Relaxed structures: Y2Ni4GeAs3

One point defect at a time was put into Y2Ni4GeAs3: Ni vacancy (site 1 of 3); Ni-on-As antisite (4-fold site). The perfect cell has 30 atoms. Its lattice was held, and the atoms relaxed.

Y2Ni4GeAs3 (P-4m2), relaxed in r2SCAN:
{"group": "P-4m2", "cell": {"a": 4.059, "c": 9.568}, "sites": [["As", "1d", 0, 0, 0.5], ["As", "2g", 0, 0.5, 0.1318], ["Ge", "1c", 0.5, 0.5, 0.5], ["Ni", "1a", 0, 0, 0], ["Ni", "1b", 0.5, 0.5, 0], ["Ni", "2g", 0, 0.5, 0.3741], ["Y", "2g", 0, 0.5, 0.7536]]}

A neutral Ni vacancy (site 1 of 3) in Y2Ni4GeAs3 (P-4m2), 30-atom cell, relaxed in r2SCAN:
{"group": "C222", "cell": {"a": 5.74, "b": 17.221, "c": 9.568}, "sites": [["As", "2d", 0, 0, 0.5], ["As", "4h", 0, 0.3337, 0.5], ["As", "4k", 0.25, 0.25, 0.1332], ["As", "8l", 0.2485, 0.0836, 0.8717], ["Ge", "2c", 0, 0.5, 0.5], ["Ge", "4h", 0, 0.1658, 0.5], ["Ni", "2b", 0, 0.5, 0], ["Ni", "4g", 0, 0.1688, 0], ["Ni", "4g", 0, 0.3314, 0], ["Ni", "4k", 0.25, 0.25, 0.3746], ["Ni", "8l", 0.2489, 0.4169, 0.6275], ["Y", "4k", 0.25, 0.25, 0.7532], ["Y", "8l", 0.2488, 0.082, 0.2407]]}

A neutral Ni vacancy (site 1 of 3) in Y2Ni4GeAs3 (P-4m2), 30-atom cell, relaxed in PBEsol:
{"group": "C222", "cell": {"a": 5.694, "b": 17.082, "c": 9.532}, "sites": [["As", "2d", 0, 0, 0.5], ["As", "4h", 0, 0.3338, 0.5], ["As", "4k", 0.25, 0.25, 0.1331], ["As", "8l", 0.245, 0.0826, 0.873], ["Ge", "2c", 0, 0.5, 0.5], ["Ge", "4h", 0, 0.1657, 0.5], ["Ni", "2b", 0, 0.5, 0], ["Ni", "4g", 0, 0.169, 0], ["Ni", "4g", 0, 0.3323, 0], ["Ni", "4k", 0.25, 0.25, 0.3735], ["Ni", "8l", 0.2491, 0.4169, 0.6296], ["Y", "4k", 0.25, 0.25, 0.7539], ["Y", "8l", 0.2498, 0.4176, 0.2416]]}

A neutral Ni-on-As antisite (4-fold site) in Y2Ni4GeAs3 (P-4m2), 30-atom cell, relaxed in r2SCAN:
{"group": "C222", "cell": {"a": 5.74, "b": 17.221, "c": 9.568}, "sites": [["As", "4h", 0, 0.3326, 0.5], ["As", "4k", 0.25, 0.25, 0.1363], ["As", "8l", 0.2483, 0.416, 0.8694], ["Ge", "2c", 0, 0.5, 0.5], ["Ge", "4h", 0, 0.1554, 0.5], ["Ni", "2a", 0, 0, 0], ["Ni", "2b", 0, 0.5, 0], ["Ni", "2d", 0, 0, 0.5], ["Ni", "4g", 0, 0.1678, 0], ["Ni", "4g", 0, 0.3317, 0], ["Ni", "4k", 0.25, 0.25, 0.3822], ["Ni", "8l", 0.2376, 0.4166, 0.6301], ["Y", "4k", 0.25, 0.25, 0.7497], ["Y", "8l", 0.2464, 0.0826, 0.2476]]}

A neutral Ni-on-As antisite (4-fold site) in Y2Ni4GeAs3 (P-4m2), 30-atom cell, relaxed in PBEsol:
{"group": "C222", "cell": {"a": 5.694, "b": 17.082, "c": 9.532}, "sites": [["As", "4h", 0, 0.3326, 0.5], ["As", "4k", 0.25, 0.25, 0.1363], ["As", "8l", 0.2486, 0.416, 0.8697], ["Ge", "2c", 0, 0.5, 0.5], ["Ge", "4h", 0, 0.1559, 0.5], ["Ni", "2a", 0, 0, 0], ["Ni", "2b", 0, 0.5, 0], ["Ni", "2d", 0, 0, 0.5], ["Ni", "4g", 0, 0.1679, 0], ["Ni", "4g", 0, 0.3317, 0], ["Ni", "4k", 0.25, 0.25, 0.3803], ["Ni", "8l", 0.2378, 0.4166, 0.6314], ["Y", "4k", 0.25, 0.25, 0.7504], ["Y", "8l", 0.2463, 0.0826, 0.247]]}
